Relaxed structures: YAu2Al2

In YAu2Al2, every Au atom was replaced by Ag, Cd or Hg. Each began in the structure of YAu2Al2, and the atoms and the lattice relaxed within its symmetry.

YAu2Al2 (I4/mmm), relaxed in PBEsol (VASP):
{"group": "I4/mmm", "cell": {"a": 4.088, "c": 11.56}, "sites": [["Al", "4d", 0, 0.5, 0.25], ["Au", "4e", 0, 0, 0.3834], ["Y", "2a", 0, 0, 0]]}

YAu2Al2 (I4/mmm), relaxed in PBEsol+SOC (our DFT code):
{"group": "I4/mmm", "cell": {"a": 4.073, "c": 11.575}, "sites": [["Al", "4d", 0, 0.5, 0.25], ["Au", "4e", 0, 0, 0.3837], ["Y", "2a", 0, 0, 0]]}

YAu2Al2 (I4/mmm), relaxed in GAM (VASP) (doubtful: it relaxed to a cell whose proportions differ from the given one's by over 8%):
{"group": "I4/mmm", "cell": {"a": 3.98, "c": 12.601}, "sites": [["Al", "4d", 0, 0.5, 0.25], ["Au", "4e", 0, 0, 0.3914], ["Y", "2a", 0, 0, 0]]}

YAu2Al2 (I4/mmm), relaxed in r2SCAN+SOC (our DFT code) (doubtful: the k-mesh, or the interpolation on it, may be too coarse):
{"group": "I4/mmm", "cell": {"a": 4.125, "c": 11.472}, "sites": [["Al", "4d", 0, 0.5, 0.25], ["Au", "4e", 0, 0, 0.3816], ["Y", "2a", 0, 0, 0]]}

YAu2Al2 (I4/mmm), relaxed in HSE06 (our DFT code):
{"group": "I4/mmm", "cell": {"a": 4.151, "c": 11.476}, "sites": [["Al", "4d", 0, 0.5, 0.25], ["Au", "4e", 0, 0, 0.3811], ["Y", "2a", 0, 0, 0]]}

YAu2Al2 (I4/mmm), relaxed in LDA (SIESTA):
{"group": "I4/mmm", "cell": {"a": 4.03, "c": 11.643}, "sites": [["Al", "4d", 0, 0.5, 0.25], ["Au", "4e", 0, 0, 0.3848], ["Y", "2a", 0, 0, 0]]}

YAg2Al2 (I4/mmm), relaxed in PBEsol (VASP):
{"group": "I4/mmm", "cell": {"a": 4.098, "c": 11.637}, "sites": [["Ag", "4e", 0, 0, 0.3864], ["Al", "4d", 0, 0.5, 0.25], ["Y", "2a", 0, 0, 0]]}

YAg2Al2 (I4/mmm), relaxed in PBEsol+SOC (our DFT code):
{"group": "I4/mmm", "cell": {"a": 4.101, "c": 11.622}, "sites": [["Ag", "4e", 0, 0, 0.3861], ["Al", "4d", 0, 0.5, 0.25], ["Y", "2a", 0, 0, 0]]}

YAg2Al2 (I4/mmm), relaxed in GAM (VASP) (doubtful: it relaxed to a cell whose proportions differ from the given one's by over 8%):
{"group": "I4/mmm", "cell": {"a": 4.058, "c": 12.301}, "sites": [["Ag", "4e", 0, 0, 0.391], ["Al", "4d", 0, 0.5, 0.25], ["Y", "2a", 0, 0, 0]]}

YAg2Al2 (I4/mmm), relaxed in r2SCAN+SOC (our DFT code) (doubtful: the k-mesh, or the interpolation on it, may be too coarse):
{"group": "I4/mmm", "cell": {"a": 4.193, "c": 11.368}, "sites": [["Ag", "4e", 0, 0, 0.3832], ["Al", "4d", 0, 0.5, 0.25], ["Y", "2a", 0, 0, 0]]}

YAg2Al2 (I4/mmm), relaxed in HSE06 (our DFT code):
{"group": "I4/mmm", "cell": {"a": 4.168, "c": 11.607}, "sites": [["Ag", "4e", 0, 0, 0.3847], ["Al", "4d", 0, 0.5, 0.25], ["Y", "2a", 0, 0, 0]]}

YAg2Al2 (I4/mmm), relaxed in LDA (SIESTA):
{"group": "I4/mmm", "cell": {"a": 4.038, "c": 11.712}, "sites": [["Ag", "4e", 0, 0, 0.3878], ["Al", "4d", 0, 0.5, 0.25], ["Y", "2a", 0, 0, 0]]}

YCd2Al2 (I4/mmm), unstable to distortion according to a learned potential, relaxed in r2SCAN (our DFT code):
{"group": "I4/mmm", "cell": {"a": 4.236, "c": 12.008}, "sites": [["Al", "4d", 0, 0.5, 0.25], ["Cd", "4e", 0, 0, 0.3893], ["Y", "2a", 0, 0, 0]]}

YCd2Al2 (I4/mmm), unstable to distortion according to a learned potential, relaxed in PBEsol (VASP):
{"group": "I4/mmm", "cell": {"a": 4.202, "c": 11.948}, "sites": [["Al", "4d", 0, 0.5, 0.25], ["Cd", "4e", 0, 0, 0.3895], ["Y", "2a", 0, 0, 0]]}

YCd2Al2 (I4/mmm), unstable to distortion according to a learned potential, relaxed in PBEsol+SOC (our DFT code):
{"group": "I4/mmm", "cell": {"a": 4.201, "c": 11.93}, "sites": [["Al", "4d", 0, 0.5, 0.25], ["Cd", "4e", 0, 0, 0.3896], ["Y", "2a", 0, 0, 0]]}

YCd2Al2 (I4/mmm), unstable to distortion according to a learned potential, relaxed in GAM (VASP):
{"group": "I4/mmm", "cell": {"a": 4.197, "c": 12.293}, "sites": [["Al", "4d", 0, 0.5, 0.25], ["Cd", "4e", 0, 0, 0.3916], ["Y", "2a", 0, 0, 0]]}

YCd2Al2 (I4/mmm), unstable to distortion according to a learned potential, relaxed in r2SCAN+SOC (our DFT code):
{"group": "I4/mmm", "cell": {"a": 4.235, "c": 12.003}, "sites": [["Al", "4d", 0, 0.5, 0.25], ["Cd", "4e", 0, 0, 0.3893], ["Y", "2a", 0, 0, 0]]}

YCd2Al2 (I4/mmm), unstable to distortion according to a learned potential, relaxed in HSE06 (our DFT code):
{"group": "I4/mmm", "cell": {"a": 4.252, "c": 12.036}, "sites": [["Al", "4d", 0, 0.5, 0.25], ["Cd", "4e", 0, 0, 0.3893], ["Y", "2a", 0, 0, 0]]}

YCd2Al2 (I4/mmm), unstable to distortion according to a learned potential, relaxed in LDA (SIESTA):
{"group": "I4/mmm", "cell": {"a": 4.169, "c": 11.853}, "sites": [["Al", "4d", 0, 0.5, 0.25], ["Cd", "4e", 0, 0, 0.3897], ["Y", "2a", 0, 0, 0]]}

YHg2Al2 (I4/mmm), relaxed in PBEsol (VASP):
{"group": "I4/mmm", "cell": {"a": 4.189, "c": 11.945}, "sites": [["Al", "4d", 0, 0.5, 0.25], ["Hg", "4e", 0, 0, 0.3864], ["Y", "2a", 0, 0, 0]]}

YHg2Al2 (I4/mmm), relaxed in PBEsol+SOC (our DFT code):
{"group": "I4/mmm", "cell": {"a": 4.179, "c": 11.86}, "sites": [["Al", "4d", 0, 0.5, 0.25], ["Hg", "4e", 0, 0, 0.3862], ["Y", "2a", 0, 0, 0]]}

YHg2Al2 (I4/mmm), relaxed in GAM (VASP):
{"group": "I4/mmm", "cell": {"a": 4.202, "c": 12.389}, "sites": [["Al", "4d", 0, 0.5, 0.25], ["Hg", "4e", 0, 0, 0.3902], ["Y", "2a", 0, 0, 0]]}

YHg2Al2 (I4/mmm), relaxed in r2SCAN+SOC (our DFT code):
{"group": "I4/mmm", "cell": {"a": 4.207, "c": 11.9}, "sites": [["Al", "4d", 0, 0.5, 0.25], ["Hg", "4e", 0, 0, 0.3855], ["Y", "2a", 0, 0, 0]]}

YHg2Al2 (I4/mmm), relaxed in HSE06 (our DFT code):
{"group": "I4/mmm", "cell": {"a": 4.225, "c": 11.966}, "sites": [["Al", "4d", 0, 0.5, 0.25], ["Hg", "4e", 0, 0, 0.3862], ["Y", "2a", 0, 0, 0]]}

YHg2Al2 (I4/mmm), relaxed in LDA (SIESTA):
{"group": "I4/mmm", "cell": {"a": 4.127, "c": 11.842}, "sites": [["Al", "4d", 0, 0.5, 0.25], ["Hg", "4e", 0, 0, 0.3871], ["Y", "2a", 0, 0, 0]]}

YHg2Al2 (I4/mmm), held on the lattice of YAu2Al2, relaxed in r2SCAN (our DFT code):
{"group": "I4/mmm", "cell": {"a": 4.129, "c": 11.531}, "sites": [["Al", "4d", 0, 0.5, 0.25], ["Hg", "4e", 0, 0, 0.3853], ["Y", "2a", 0, 0, 0]]}

YHg2Al2 (I4/mmm), held on the lattice of YAu2Al2, relaxed in PBEsol (VASP):
{"group": "I4/mmm", "cell": {"a": 4.088, "c": 11.56}, "sites": [["Al", "4d", 0, 0.5, 0.25], ["Hg", "4e", 0, 0, 0.386], ["Y", "2a", 0, 0, 0]]}

YHg2Al2 (I4/mmm), held on the lattice of YAu2Al2, relaxed in PBEsol+SOC (our DFT code):
{"group": "I4/mmm", "cell": {"a": 4.072, "c": 11.581}, "sites": [["Al", "4d", 0, 0.5, 0.25], ["Hg", "4e", 0, 0, 0.3862], ["Y", "2a", 0, 0, 0]]}

YHg2Al2 (I4/mmm), held on the lattice of YAu2Al2, relaxed in GAM (VASP) (doubtful: it relaxed to a cell whose proportions differ from the given one's by over 8%):
{"group": "I4/mmm", "cell": {"a": 3.98, "c": 12.6}, "sites": [["Al", "4d", 0, 0.5, 0.25], ["Hg", "4e", 0, 0, 0.3919], ["Y", "2a", 0, 0, 0]]}

YHg2Al2 (I4/mmm), held on the lattice of YAu2Al2, relaxed in r2SCAN+SOC (our DFT code):
{"group": "I4/mmm", "cell": {"a": 4.125, "c": 11.472}, "sites": [["Al", "4d", 0, 0.5, 0.25], ["Hg", "4e", 0, 0, 0.3849], ["Y", "2a", 0, 0, 0]]}

YHg2Al2 (I4/mmm), held on the lattice of YAu2Al2, relaxed in HSE06 (our DFT code):
{"group": "I4/mmm", "cell": {"a": 4.15, "c": 11.477}, "sites": [["Al", "4d", 0, 0.5, 0.25], ["Hg", "4e", 0, 0, 0.3852], ["Y", "2a", 0, 0, 0]]}

YHg2Al2 (I4/mmm), held on the lattice of YAu2Al2, relaxed in LDA (SIESTA):
{"group": "I4/mmm", "cell": {"a": 4.029, "c": 11.651}, "sites": [["Al", "4d", 0, 0.5, 0.25], ["Hg", "4e", 0, 0, 0.3872], ["Y", "2a", 0, 0, 0]]}
